Computed properties of InB4P3As2 (I-4m2)

This crystal was derived from InGa4P3As2 (I-4m2; itself made from GaP by substitution) by replacing Ga by B.

Method
The geometry is from r2SCAN (500 eV cutoff) under symmetry constraints. Values from the hybrid HSE06 and PBEsol follow a separate relaxation.

Computing times, on virtual CPUs of a shared AMD EPYC server
Method | k-points | One run
r2SCAN | 9×9×9 | 1.8 min on 1 CPU
PBEsol | 9×9×9 | 64 s on 1 CPU
r2SCAN+SOC | 9×9×9 | 1.8 min on 2 CPUs
HSE06 | 9×9×9 | 55 s on 12 CPUs
One run is the wall time to compute the 10-atom cell from scratch, at fixed geometry with those k-points, plus any analysis of its bands, orbitals and charges, which differs between methods.

An atom moved by 1.1 Å as the cell relaxed, so its bonds may not be those that it was built with. The cell's proportions changed by 34% as it relaxed. A machine-learned potential finds that this structure, once disturbed, distorts and gains at least 43 meV per atom. r2SCAN: This metal's phonons change too much with the k-mesh or smearing to give. The formation energy's elemental references include orthorhombic P. HSE06 tends to make a metal's bands too wide and its moments too large, so a GGA is often nearer to measurement. The density of states is a broadened average over interpolated bands, and can be 20% or more from the value at the Fermi level itself.

Structure
data_InB4P3As2
_symmetry_space_group_name_H-M 'I-4m2'
_symmetry_Int_Tables_number 119
_cell_length_a 3.197
_cell_length_b 3.197
_cell_length_c 30.535
_cell_angle_alpha 90
_cell_angle_beta 90
_cell_angle_gamma 90
loop_
_atom_site_label
_atom_site_fract_x
_atom_site_fract_y
_atom_site_fract_z
P1 0 0.5 0.1757
P2 0.5 0 0.25
B1 0 0 0.3611
B2 0 0 0.2129
As1 0.5 0 0.0977
In1 0 0 0

Properties
Property | r2SCAN | HSE06 | PBEsol
Formation energy (eV/atom) | −0.190 | −0.181 | −0.147
Volume per atom (Å³) | 15.61 | 15.50 | 15.33
Density of states at E_F (states/eV per atom) | 0.24 | 0.15 | 0.27
Highest phonon at Γ (cm⁻¹) | n/a | 828 | n/a

It has no band gap in r2SCAN, and the states at the Fermi level are mainly As p, B p and In p. It has none in HSE06 either.

Stability
At 0 K, PBEsol finds it unstable, with imaginary vibration at the zone centre (down to 45i cm⁻¹).